EuNi9In2 (P4/mbm)

The starting structure is Materials Project mp-1191370.

Method
VASP relaxed the atoms and the lattice in PBE+U, with PBE PAW potentials (Ni_pv, In_d, Eu), a 520 eV cutoff, Gaussian smearing of 0.1 eV, U = 6 eV on Eu f and 3×3×6 k-points along the computed cell's own vectors. The spins are collinear and spin–orbit coupling is left out, so no moment has an orbital part. An atom's moment is the part within a sphere round it, so the atoms' moments needn't add up to the cell's. In a test, a search of spin orders like the one below ended with antiparallel spins for three in four known antiferromagnets, and with parallel ones for seven in eight ferromagnets.

Computing times, on virtual CPUs of a shared server
Method | k-points | Work | Runs | Total CPU time
PBE+U (VASP) | 3×3×6 | 1 cell of 24 atoms, relaxed | 4 | 50 h
A total includes any relaxation, mostly from another method's geometry, and further runs for band edges, spin states, other properties or references, whose cells and meshes can differ.

The PBE+U formation energy is against the pure elements, each relaxed by the same method, and has no fitted corrections. In a test on known compounds, such values lay typically 0.05 eV per atom from measured enthalpies, and over 0.18 in one case of ten. It doesn't show whether the crystal is stable against other compounds.

Structure
The crystal is tetragonal (P4/mbm). Its 24-atom cell in fractional coordinates:
a, b, c = 8.278, 8.278, 4.897 Å; α, β, γ = 90°, 90°, 90°
Ni 0.1756 0.6756 0.7483
Ni 0.8244 0.3244 0.7483
Ni 0.3244 0.1756 0.7483
Ni 0.6756 0.8244 0.7483
Ni 0.8244 0.3244 0.2517
Ni 0.1756 0.6756 0.2517
Ni 0.6756 0.8244 0.2517
Ni 0.3244 0.1756 0.2517
Ni 0.71 0.5663 0.5
Ni 0.29 0.4337 0.5
Ni 0.79 0.0663 0.5
Ni 0.21 0.9337 0.5
Ni 0.5663 0.29 0.5
Ni 0.4337 0.71 0.5
Ni 0.0663 0.21 0.5
Ni 0.9337 0.79 0.5
Ni 0 0.5 0.5
Ni 0.5 0 0.5
In 0.6251 0.1251 0
In 0.3749 0.8749 0
In 0.8749 0.6251 0
In 0.1251 0.3749 0
Eu 0.5 0.5 0
Eu 0 0 0

Spin moments in μB, in the same order of atoms:
PBE+U: −0.32 −0.32 −0.32 −0.32 −0.32 −0.32 −0.32 −0.32 −0.43 −0.43 −0.43 −0.43 −0.43 −0.43 −0.43 −0.43 −0.29 −0.29 0.01 0.01 0.01 0.01 6.68 6.68

Results
Net spin moment of the 24-atom cell: PBE+U gives 8.08 μB
Formation energy: PBE+U gives −0.122 eV/atom
Volume: PBE+U gives 13.98 Å³ per atom

In PBE+U the state given has antiparallel spins that don't cancel, and no gap or one of under 0.1 eV. Its spins started with sizes of 1.5 μB on Ni and 7 μB on Eu. The crystal was first relaxed from a start with the spin of Eu opposed to those of the 3d metals, and one other pattern of signs was then tried at that geometry. The first state is the one given. The other had parallel spins, with a net moment of 19.11 μB for this cell, and lay 3 meV per atom of Eu or Ni above it. So small a difference leaves the true order open. The relaxation kept the symmetry of the atoms and their starting spins. Any distortions of under 0.02 Å were then averaged out.